Relaxed structures: ScGaN2

Films of ScGaN2 with (010) faces were cut to different thicknesses. Each has the bulk's composition, and bare surfaces. Indices refer to the conventional cell of the ordered crystal (C2/m). On the cubic axes of the simpler crystal in which Sc and Ga aren't told apart, (010) is of the type {110}. The in-plane lattice was held at the bulk's, and all atoms relaxed.

ScGaN2 (C2/m), relaxed in r2SCAN+rVV10:
{"group": "C2/m", "cell": {"a": 10.22, "b": 3.087, "c": 5.337, "beta": 99.07}, "sites": [["Ga", "4i", 0.1281, 0, 0.3746], ["N", "2a", 0, 0, 0], ["N", "2d", 0, 0.5, 0.5], ["N", "4i", 0.2462, 0.5, 0.2618], ["Sc", "4i", 0.1234, 0.5, 0.8656]]}

The (010) surface of ScGaN2 (C2/m), 4.6 Å film, relaxed in r2SCAN (doubtful: the cell's symmetry or starting geometry may have kept it from a lower structure):
24
Lattice="5.3503 -0.0074 0 -1.5945 10.1149 0 0 0 16.0837" pbc="T T F"
Sc 4.284 1.208 6.538
N 1.35 2.582 6.504
N 2.405 7.525 6.504
Sc -0.528 8.9 6.538
N 2.675 -0.004 6.645
Ga 2.849 3.857 6.602
N -0.797 5.057 6.574
Ga 0.907 6.25 6.602
N 0 0 8.042
Ga 1.838 1.34 8.042
N 3.824 2.504 8.042
Sc 0.22 3.758 8.042
N 1.878 5.054 8.042
Sc 3.536 6.35 8.042
N -0.069 7.604 8.042
Ga 1.918 8.768 8.042
N 2.675 -0.004 9.438
Sc 4.284 1.208 9.546
Ga 2.849 3.857 9.482
N -0.797 5.057 9.509
Ga 0.907 6.25 9.482
Sc -0.528 8.9 9.546
N 1.35 2.582 9.579
N 2.405 7.525 9.579

The (010) surface of ScGaN2 (C2/m), 4.6 Å film, relaxed in PBEsol (doubtful: the cell's symmetry or starting geometry may have kept it from a lower structure):
24
Lattice="5.3281 -0.0001 0 -1.5741 10.0829 0 0 0 16.0837" pbc="T T F"
Sc 4.27 1.207 6.544
N 1.35 2.578 6.497
N 2.404 7.504 6.497
Sc -0.516 8.875 6.544
N 2.664 0 6.64
Ga 2.848 3.853 6.597
N -0.787 5.041 6.578
Ga 0.906 6.23 6.597
N 0 0 8.042
Ga 1.831 1.34 8.042
N 3.825 2.498 8.042
Sc 0.227 3.745 8.042
N 1.877 5.041 8.042
Sc 3.527 6.338 8.042
N -0.071 7.585 8.042
Ga 1.923 8.743 8.042
N 2.664 0 9.444
Sc 4.27 1.207 9.54
Ga 2.848 3.853 9.487
N -0.787 5.041 9.506
Ga 0.906 6.23 9.487
Sc -0.516 8.875 9.54
N 1.35 2.578 9.586
N 2.404 7.504 9.586

The (010) surface of ScGaN2 (C2/m), 4.6 Å film, relaxed in r2SCAN+rVV10 (doubtful: the cell's symmetry or starting geometry may have kept it from a lower structure):
24
Lattice="5.3355 -0.0085 0 -1.5922 10.0955 0 0 0 16.0837" pbc="T T F"
Sc 4.282 1.211 6.536
N 1.323 2.569 6.507
N 2.421 7.518 6.507
Sc -0.538 8.876 6.536
N 2.668 -0.004 6.643
Ga 2.828 3.843 6.602
N -0.796 5.048 6.572
Ga 0.915 6.244 6.602
N 0 0 8.042
Ga 1.828 1.327 8.042
N 3.799 2.501 8.042
Sc 0.209 3.753 8.042
N 1.872 5.043 8.042
Sc 3.535 6.334 8.042
N -0.056 7.586 8.042
Ga 1.915 8.759 8.042
N 2.668 -0.004 9.441
Sc 4.282 1.211 9.548
Ga 2.828 3.843 9.482
N -0.796 5.048 9.512
Ga 0.915 6.244 9.482
Sc -0.538 8.876 9.548
N 1.323 2.569 9.576
N 2.421 7.518 9.576

The (010) surface of ScGaN2 (C2/m), 6.2 Å film, relaxed in r2SCAN (doubtful: the cells may differ in a second way, such as a distortion that only some of them made, so their differences needn't come from the stated change):
32
Lattice="5.3503 -0.0074 0 -1.5945 10.1149 0 0 0 17.6256" pbc="T T F"
N 2.675 -0.004 6.128
Sc 4.62 1.399 6.347
Sc -0.864 8.709 6.347
N 1.127 2.685 6.56
N 2.629 7.422 6.56
N -0.797 5.057 6.765
Ga 2.788 3.858 6.929
Ga 0.968 6.249 6.929
Ga 1.964 1.2 7.406
Ga 1.792 8.907 7.406
N 0 0 7.658
N 3.712 2.414 7.793
N 0.044 7.693 7.793
Sc 0.143 3.785 8.102
Sc 3.613 6.322 8.102
N 1.878 5.054 8.254
N 2.675 -0.004 9.372
Sc 4.41 1.265 9.523
Sc -0.655 8.843 9.523
N 0.841 2.636 9.832
N 2.915 7.471 9.832
N -0.797 5.057 9.968
Ga 2.589 3.85 10.219
Ga 1.167 6.258 10.219
Ga 1.765 1.192 10.696
Ga 1.99 8.915 10.696
N 0 0 10.86
N 3.426 2.365 11.065
N 0.33 7.743 11.065
Sc -0.067 3.652 11.279
Sc 3.823 6.456 11.279
N 1.878 5.054 11.497

The (010) surface of ScGaN2 (C2/m), 6.2 Å film, relaxed in PBEsol (doubtful: the cells may differ in a second way, such as a distortion that only some of them made, so their differences needn't come from the stated change):
32
Lattice="5.3281 -0.0001 0 -1.5741 10.0829 0 0 0 17.6256" pbc="T T F"
N 2.664 0 6.156
Sc 4.586 1.388 6.37
Sc -0.832 8.695 6.37
N 1.116 2.674 6.564
N 2.638 7.409 6.564
N -0.787 5.041 6.759
Ga 2.777 3.848 6.919
Ga 0.977 6.234 6.919
Ga 1.942 1.194 7.453
Ga 1.812 8.888 7.453
N 0 0 7.686
N 3.706 2.419 7.813
N 0.048 7.663 7.813
Sc 0.142 3.774 8.1
Sc 3.612 6.309 8.1
N 1.877 5.041 8.269
N 2.664 0 9.356
Sc 4.4 1.268 9.525
Sc -0.646 8.815 9.525
N 0.835 2.622 9.812
N 2.919 7.461 9.812
N -0.787 5.041 9.94
Ga 2.599 3.847 10.172
Ga 1.155 6.236 10.172
Ga 1.764 1.193 10.706
Ga 1.99 8.89 10.706
N 0 0 10.867
N 3.425 2.368 11.061
N 0.329 7.715 11.061
Sc -0.045 3.653 11.256
Sc 3.799 6.43 11.256
N 1.877 5.041 11.469

The (010) surface of ScGaN2 (C2/m), 6.2 Å film, relaxed in r2SCAN+rVV10 (doubtful: the cells may differ in a second way, such as a distortion that only some of them made, so their differences needn't come from the stated change):
32
Lattice="5.3355 -0.0085 0 -1.5922 10.0955 0 0 0 17.6256" pbc="T T F"
N 2.668 -0.004 6.159
Sc 4.585 1.387 6.356
Sc -0.842 8.7 6.356
N 1.119 2.672 6.562
N 2.624 7.415 6.562
N -0.796 5.048 6.753
Ga 2.773 3.847 6.92
Ga 0.97 6.24 6.92
Ga 1.943 1.195 7.444
Ga 1.8 8.892 7.444
N 0 0 7.675
N 3.694 2.414 7.809
N 0.049 7.673 7.809
Sc 0.136 3.776 8.096
Sc 3.608 6.311 8.096
N 1.872 5.043 8.256
N 2.668 -0.004 9.369
Sc 4.404 1.263 9.529
Sc -0.66 8.824 9.529
N 0.845 2.625 9.817
N 2.898 7.462 9.817
N -0.796 5.048 9.95
Ga 2.596 3.845 10.182
Ga 1.147 6.242 10.182
Ga 1.766 1.192 10.705
Ga 1.977 8.895 10.705
N 0 0 10.872
N 3.42 2.367 11.064
N 0.323 7.72 11.064
Sc -0.046 3.652 11.269
Sc 3.789 6.435 11.269
N 1.872 5.043 11.466

The (010) surface of ScGaN2 (C2/m), 7.7 Å film, relaxed in r2SCAN (doubtful: the cell's symmetry or starting geometry may have kept it from a lower structure):
40
Lattice="5.3503 -0.0074 0 -1.5945 10.1149 0 0 0 19.1674" pbc="T T F"
Sc 4.309 1.241 6.539
N 1.231 2.584 6.525
N 2.525 7.524 6.525
Sc -0.553 8.867 6.539
N -0.797 5.057 6.565
N 2.675 -0.004 6.655
Ga 2.775 3.81 6.699
Ga 0.981 6.298 6.699
N 0 0 7.895
Sc 0.148 3.793 7.947
Sc 3.608 6.314 7.947
Ga 1.799 1.295 7.952
N 3.708 2.533 8.019
N 0.048 7.575 8.019
Ga 1.957 8.813 7.952
N 1.878 5.054 8.076
N 2.675 -0.004 9.584
Sc 4.433 1.228 9.584
N 1.123 2.449 9.584
Ga 2.783 3.758 9.584
N -0.797 5.057 9.584
Ga 0.973 6.35 9.584
N 2.633 7.658 9.584
Sc -0.677 8.879 9.584
N 3.708 2.533 11.149
N 1.878 5.054 11.091
N 0.048 7.575 11.149
Ga 1.799 1.295 11.215
Sc 0.148 3.793 11.22
Sc 3.608 6.314 11.22
Ga 1.957 8.813 11.215
N 0 0 11.273
N 2.675 -0.004 12.513
Ga 2.775 3.81 12.468
Ga 0.981 6.298 12.468
Sc 4.309 1.241 12.628
N 1.231 2.584 12.642
N -0.797 5.057 12.602
N 2.525 7.524 12.642
Sc -0.553 8.867 12.628

The (010) surface of ScGaN2 (C2/m), 7.7 Å film, relaxed in PBEsol (doubtful: the cell's symmetry or starting geometry may have kept it from a lower structure):
40
Lattice="5.3281 -0.0001 0 -1.5741 10.0829 0 0 0 19.1674" pbc="T T F"
Sc 4.291 1.242 6.549
N 1.239 2.587 6.524
N 2.515 7.496 6.524
Sc -0.537 8.841 6.549
N 2.664 0 6.648
N -0.787 5.041 6.577
Ga 2.783 3.812 6.696
Ga 0.971 6.271 6.696
N 0 0 7.898
Ga 1.792 1.293 7.955
N 3.711 2.526 8.024
Sc 0.159 3.778 7.958
Sc 3.595 6.304 7.958
N 0.043 7.557 8.024
Ga 1.962 8.79 7.955
N 1.877 5.041 8.09
N 2.664 0 9.584
Sc 4.417 1.233 9.584
N 1.113 2.443 9.584
Ga 2.782 3.752 9.584
N -0.787 5.041 9.584
Ga 0.972 6.331 9.584
N 2.641 7.64 9.584
Sc -0.663 8.85 9.584
N 3.711 2.526 11.143
N 1.877 5.041 11.077
N 0.043 7.557 11.143
Ga 1.792 1.293 11.212
Sc 0.159 3.778 11.21
Sc 3.595 6.304 11.21
Ga 1.962 8.79 11.212
N 0 0 11.27
N 2.664 0 12.519
Ga 2.783 3.812 12.471
Ga 0.971 6.271 12.471
Sc 4.291 1.242 12.618
N 1.239 2.587 12.643
N -0.787 5.041 12.591
N 2.515 7.496 12.643
Sc -0.537 8.841 12.618

The (010) surface of ScGaN2 (C2/m), 7.7 Å film, relaxed in r2SCAN+rVV10 (doubtful: the cell's symmetry or starting geometry may have kept it from a lower structure):
40
Lattice="5.3355 -0.0085 0 -1.5922 10.0955 0 0 0 19.1674" pbc="T T F"
Sc 4.306 1.244 6.539
N 1.214 2.572 6.528
N 2.53 7.515 6.528
Sc -0.563 8.843 6.539
N -0.796 5.048 6.566
N 2.668 -0.004 6.653
Ga 2.762 3.801 6.7
Ga 0.982 6.286 6.7
N 0 0 7.901
Ga 1.795 1.287 7.955
N 3.69 2.528 8.022
Sc 0.144 3.786 7.953
Sc 3.599 6.301 7.953
N 0.053 7.559 8.022
Ga 1.948 8.8 7.955
N 1.872 5.043 8.078
N 2.668 -0.004 9.584
Sc 4.424 1.226 9.584
N 1.113 2.446 9.584
Ga 2.774 3.748 9.584
N -0.796 5.048 9.584
Ga 0.97 6.339 9.584
N 2.63 7.641 9.584
Sc -0.681 8.861 9.584
N 3.69 2.528 11.146
N 1.872 5.043 11.089
N 0.053 7.559 11.146
Ga 1.795 1.287 11.212
Sc 0.144 3.786 11.214
Sc 3.599 6.301 11.214
Ga 1.948 8.8 11.212
N 0 0 11.267
N 2.668 -0.004 12.514
Ga 2.762 3.801 12.468
Ga 0.982 6.286 12.468
Sc 4.306 1.244 12.629
N 1.214 2.572 12.64
N -0.796 5.048 12.601
N 2.53 7.515 12.64
Sc -0.563 8.843 12.629
